Computed properties of Sn2PbMg3Se6 (C2/m)

This crystal was modelled from PbZnSe2 (R-3m; itself made from PbTe by substitution) by replacing Zn by Mg, then replacing 66.7% of the Pb by Sn in an ordered pattern.

How was it computed?
The geometry is from PBE (VASP, 450 eV cutoff) under symmetry constraints. Single-point runs followed with GLLB-SC (GPAW). Values from the machine-learned potential PET-OMat-S follow a separate relaxation.

Computing times, on virtual CPUs of a shared server
Method | k-points | One run
PBE (VASP) | 4×4×4 | not given
GLLB-SC (GPAW) | 4×4×4 | 1.9 min on 2 CPUs
PET-OMat-S | n/a | under 1 s on 1 CPU
One run is the wall time to compute the 12-atom cell from scratch, at fixed geometry with those k-points, plus any analysis of its bands, orbitals and charges, which differs between methods.

Spin-orbit coupling is left out of the properties listed below, though the crystal holds Pb.

What does the calculation predict?
Property | PBE | GLLB-SC | PET-OMat-S
Band gap (eV) | 0.55 | 1.18 | n/a
Formation energy (eV/atom) | −0.813 | n/a | −0.816
Volume per atom (Å³) | 24.89 | n/a | 24.85
Bulk modulus (GPa) | 54 | n/a | 55
Harmonic-mean hole mass (m_e) | 0.23 | 0.30 | n/a
Shear modulus (GPa) | 28 | n/a | 28

In PBE the gap is nearly direct in this ordered cell; the valence edge is mainly Se p and Sn s; the conduction edge is mainly Sn p and Mg s.

What is known of its stability?
At 0 K, PBE finds no imaginary vibration at the zone centre.

Where are the atoms?
The crystal is monoclinic (C2/m). Its primitive cell in fractional coordinates:
a, b, c = 7.119, 7.119, 7.208 Å; α, β, γ = 99.48°, 80.52°, 60°
Mg 0.1667 0.1667 0.5
Mg 0.5006 0.5006 0.5
Mg 0.8327 0.8327 0.5
Se 0.236 0.7598 0.2801
Se 0.5735 0.0973 0.2801
Se 0.9092 0.4241 0.2827
Se 0.0973 0.5735 0.7199
Se 0.4241 0.9092 0.7173
Se 0.7598 0.236 0.7199
Sn 0.9996 0.9996 0
Sn 0.3338 0.3338 0
Pb 0.6667 0.6667 0